Relaxed structures: TaFeSi

Films of TaFeSi with (100) faces were cut to different thicknesses. Each has the bulk's composition, and bare surfaces. The in-plane lattice was held at the bulk's, and all atoms relaxed.

TaFeSi (Pnma), relaxed in r2SCAN:
{"group": "Pnma", "cell": {"a": 6.153, "b": 3.724, "c": 6.89}, "sites": [["Fe", "4c", 0.1469, 0.25, 0.4328], ["Si", "4c", 0.2207, 0.75, 0.6112], ["Ta", "4c", 0.0112, 0.25, 0.8093]]}

TaFeSi (Pnma), relaxed in PBEsol:
{"group": "Pnma", "cell": {"a": 6.123, "b": 3.707, "c": 6.896}, "sites": [["Fe", "4c", 0.1485, 0.25, 0.4342], ["Si", "4c", 0.2207, 0.75, 0.6135], ["Ta", "4c", 0.0135, 0.25, 0.8118]]}

The (100) surface of TaFeSi (Pnma), 6.1 Å film, spin-polarized, relaxed in r2SCAN:
12
Lattice="3.7248 0 0 0 6.8905 0 0 0 18.7642" pbc="T T F"
Si 0.931 0.817 6.416
Fe 2.794 6.322 6.746
Ta 2.794 2.167 7.803
Ta 0.931 4.751 7.947
Fe 0.931 0.493 8.772
Si 2.794 6.122 9.181
Si 0.931 2.676 9.583
Fe 2.794 3.938 9.992
Ta 2.794 1.306 10.817
Ta 0.931 5.612 10.961
Fe 0.931 2.877 12.019
Si 2.794 4.262 12.348

The (100) surface of TaFeSi (Pnma), 6.1 Å film, spin-polarized, relaxed in PBEsol:
12
Lattice="3.7071 0 0 0 6.8964 0 0 0 18.7642" pbc="T T F"
Si 0.927 0.652 6.461
Fe 2.78 6.42 7.063
Ta 2.78 2.097 7.77
Ta 0.927 4.871 7.962
Fe 0.927 0.489 8.781
Si 2.78 6.161 9.299
Si 0.927 2.713 9.465
Fe 2.78 3.937 9.983
Ta 2.78 1.422 10.802
Ta 0.927 5.545 10.994
Fe 0.927 2.972 11.701
Si 2.78 4.1 12.303

The (100) surface of TaFeSi (Pnma), 9.2 Å film, spin-polarized, relaxed in PBEsol:
18
Lattice="3.7071 0 0 0 6.8964 0 0 0 21.8255" pbc="T T F"
Si 0.927 0.626 6.434
Fe 2.78 6.361 7.003
Ta 2.78 2.033 7.82
Ta 0.927 4.793 7.958
Fe 0.927 0.445 8.744
Si 2.78 6.095 9.236
Si 0.927 2.677 9.542
Fe 2.78 3.891 9.999
Ta 2.78 1.285 10.822
Ta 0.927 5.612 11.004
Fe 0.927 3.005 11.826
Si 2.78 4.22 12.283
Si 0.927 0.802 12.589
Fe 2.78 6.451 13.082
Ta 2.78 2.103 13.867
Ta 0.927 4.864 14.006
Fe 0.927 0.536 14.822
Si 2.78 6.27 15.392

The (100) surface of TaFeSi (Pnma), 12.2 Å film, spin-polarized, relaxed in r2SCAN (doubtful):
24
Lattice="3.7248 0 0 0 6.8905 0 0 0 24.8868" pbc="T T F"
Si 0.931 0.842 6.342
Fe 2.794 6.362 6.79
Ta 2.794 2.149 7.738
Ta 0.931 4.766 7.948
Fe 0.931 0.441 8.626
Si 2.794 6.112 9.216
Si 0.931 2.642 9.5
Fe 2.794 3.891 9.944
Ta 2.794 1.295 10.843
Ta 0.931 5.618 10.996
Fe 0.931 2.995 11.772
Si 2.794 4.228 12.247
Si 0.931 0.783 12.639
Fe 2.794 6.44 13.115
Ta 2.794 2.172 13.891
Ta 0.931 4.74 14.044
Fe 0.931 0.446 14.942
Si 2.794 6.087 15.387
Si 0.931 2.667 15.671
Fe 2.794 3.886 16.261
Ta 2.794 1.321 16.939
Ta 0.931 5.594 17.149
Fe 0.931 2.917 18.097
Si 2.794 4.287 18.545

The (100) surface of TaFeSi (Pnma), 12.2 Å film, spin-polarized, relaxed in PBEsol:
24
Lattice="3.7071 0 0 0 6.8964 0 0 0 24.8868" pbc="T T F"
Si 0.927 0.634 6.428
Fe 2.78 6.386 7.009
Ta 2.78 2.044 7.825
Ta 0.927 4.825 7.975
Fe 0.927 0.471 8.746
Si 2.78 6.137 9.249
Si 0.927 2.688 9.532
Fe 2.78 3.917 9.95
Ta 2.78 1.323 10.852
Ta 0.927 5.66 11.018
Fe 0.927 3.029 11.788
Si 2.78 4.264 12.235
Si 0.927 0.816 12.652
Fe 2.78 6.477 13.098
Ta 2.78 2.212 13.869
Ta 0.927 4.771 14.035
Fe 0.927 0.469 14.937
Si 2.78 6.136 15.355
Si 0.927 2.688 15.638
Fe 2.78 3.92 16.141
Ta 2.78 1.377 16.912
Ta 0.927 5.492 17.062
Fe 0.927 2.938 17.878
Si 2.78 4.082 18.459
